Computed properties of Hf2Mo (P-3m1)

Hf2Mo was modelled from Ta2Mo (P-3m1) by replacing Ta by Hf.

Method
The DFT code relaxed the cell in PBEsol, with the DFT code's soft PAW datasets, plane waves to 420 eV, Gaussian smearing of 0.1 eV. A copy was also relaxed with the hybrid HSE06.

Computing times, on virtual CPUs of a shared AMD EPYC server
Method | k-points | One run
PBEsol | 10×10×7 | 35 s on 1 CPU
r2SCAN | 10×10×7 | 61 s on 1 CPU
HSE06 | 8×8×6 | 44 s on 8 CPUs
PBEsol+DMFT (w2dynamics) | 10×10×6 | not given
One run is the wall time to compute the 6-atom cell from scratch, at fixed geometry with those k-points, plus any analysis of its bands, orbitals and charges, which differs between methods. DMFT's k-points and times are for primitive cells, which can have fewer atoms, and one run covers its bands and all the iterations of its loop.

A machine-learned potential finds that this structure, once disturbed, distorts and gains at least 5 meV per atom. The plasma energy is the unscreened one, from the bands' slopes on the Fermi surface, which was sampled on a fine grid of its own, and not on the k-mesh. It is not the plasmon's energy, which is shifted by transitions between bands. Among metals that have been measured, Drude fits to optical data mostly come within 10% of such values for simple and noble metals. They are up to about 40% lower for transition metals and their compounds, and lower still for strongly correlated ones. The mean over directions is a root mean square. Spin-orbit coupling can matter with Hf: in tests on metals with 5d elements, it lowered the plasma energy by 5% typically and 17% at most. The product ρλ of resistivity and mean free path follows from the Fermi surface alone, which was sampled on a fine grid of its own, and not on the k-mesh. It assumes one mean free path λ for all electrons, and gives neither ρ nor λ by itself. The smaller it is, the less resistivity a thin film's or wire's surfaces add. As a guide to real films it is rough: among metals that have been measured, fits to resistivity against thickness match it for some, and are larger for most, at times tenfold. The mean over directions is a harmonic one. Spin-orbit coupling can matter with Hf: in tests on W and Pt, it raised ρλ by 10 to 25%. HSE06 tends to make a metal's bands too wide and its moments too large, so a GGA is often nearer to measurement.

Structure
The crystal is trigonal, P-3m1 (No. 164), with a = 4.696 Å, c = 5.927 Å. Its sites are Mo 2d (2/3, 1/3, 0.314); Hf 1a (0, 0, 0), 1b (0, 0, 1/2), 2d (1/3, 2/3, 0.196).

Properties
Formation energy (eV/atom): PBEsol gives 0.036, HSE06 gives 0.108
Volume per atom (Å³): PBEsol gives 18.87, HSE06 gives 19.64
Drude plasma energy (mean over directions), in eV: PBEsol gives 4.26
Resistivity times mean free path, ρλ (mean over directions), in 10⁻¹⁶ Ω m²: PBEsol gives 9.79

It has no band gap in PBEsol, and the states at the Fermi level are mainly Hf d and Mo d. It has none in HSE06 either. Dynamical mean-field theory (PBEsol+DMFT in w2dynamics; U = 3.2 eV and J = 0.53 eV on Mo d) describes the paramagnet at 600 K. Such results depend on U and J. The paramagnet is a Fermi liquid. It has a mass enhancement of 1.0 and no large unscreened d moment.

Stability
At 0 K, PBEsol finds no imaginary vibration at the zone centre, though HSE06 finds it unstable, with imaginary vibration at the zone centre (down to 68i cm⁻¹). In PBEsol it is unstable against its elements.